Relaxed structures: Cd2ZnTe3

In Cd2ZnTe3, one Zn atom in 4 was replaced by Li, Mg or Ga. All runs used one cell of 24 atoms, in which the atoms and the lattice relaxed.

Li substituting for Zn in Cd2ZnTe3 (P3m1), 1 in 4, spin-polarized, relaxed in PBE (VASP):
{"group": "P3m1", "cell": {"a": 9.157, "c": 11.237}, "sites": [["Cd", "1b", "1/3", "2/3", 0.3209], ["Cd", "1c", "2/3", "1/3", 0.6773], ["Cd", "3d", 0.1645, 0.329, 0.6689], ["Cd", "3d", 0.3378, 0.1689, 0.3221], ["Li", "1a", 0, 0, 0.0072], ["Te", "1a", 0, 0, 0.7627], ["Te", "1b", "1/3", "2/3", 0.0675], ["Te", "1c", "2/3", "1/3", 0.4234], ["Te", "3d", 0.0027, 0.5014, 0.7642], ["Te", "3d", 0.1666, 0.3333, 0.415], ["Te", "3d", 0.338, 0.169, 0.0706], ["Zn", "3d", 0.5042, 0.0084, 0.0062]]}

Mg substituting for Zn in Cd2ZnTe3 (P3m1), 1 in 4, relaxed in PBE (VASP):
{"group": "P3m1", "cell": {"a": 9.2, "c": 11.28}, "sites": [["Cd", "1b", "1/3", "2/3", 0.323], ["Cd", "1c", "2/3", "1/3", 0.6753], ["Cd", "3d", 0.1676, 0.3352, 0.6691], ["Cd", "3d", 0.3358, 0.1679, 0.328], ["Mg", "1a", 0, 0, 0.0021], ["Te", "1a", 0, 0, 0.7541], ["Te", "1b", "1/3", "2/3", 0.0696], ["Te", "1c", "2/3", "1/3", 0.4223], ["Te", "3d", 0.0011, 0.5005, 0.7631], ["Te", "3d", 0.1673, 0.3345, 0.4158], ["Te", "3d", 0.3435, 0.1718, 0.0741], ["Zn", "3d", 0.5004, 0.0008, 0.001]]}

Ga substituting for Zn in Cd2ZnTe3 (P3m1), 1 in 4, spin-polarized, relaxed in PBE (VASP):
{"group": "P3m1", "cell": {"a": 9.233, "c": 11.251}, "sites": [["Cd", "1b", "1/3", "2/3", 0.3249], ["Cd", "1c", "2/3", "1/3", 0.6745], ["Cd", "3d", 0.1671, 0.3343, 0.67], ["Cd", "3d", 0.3355, 0.1678, 0.3278], ["Ga", "1a", 0, 0, 0.0086], ["Te", "1a", 0, 0, 0.7596], ["Te", "1b", "1/3", "2/3", 0.07], ["Te", "1c", "2/3", "1/3", 0.4208], ["Te", "3d", 0.0009, 0.5005, 0.7616], ["Te", "3d", 0.1667, 0.3335, 0.4156], ["Te", "3d", 0.3468, 0.1734, 0.0726], ["Zn", "3d", 0.0013, 0.5006, 0.9996]]}
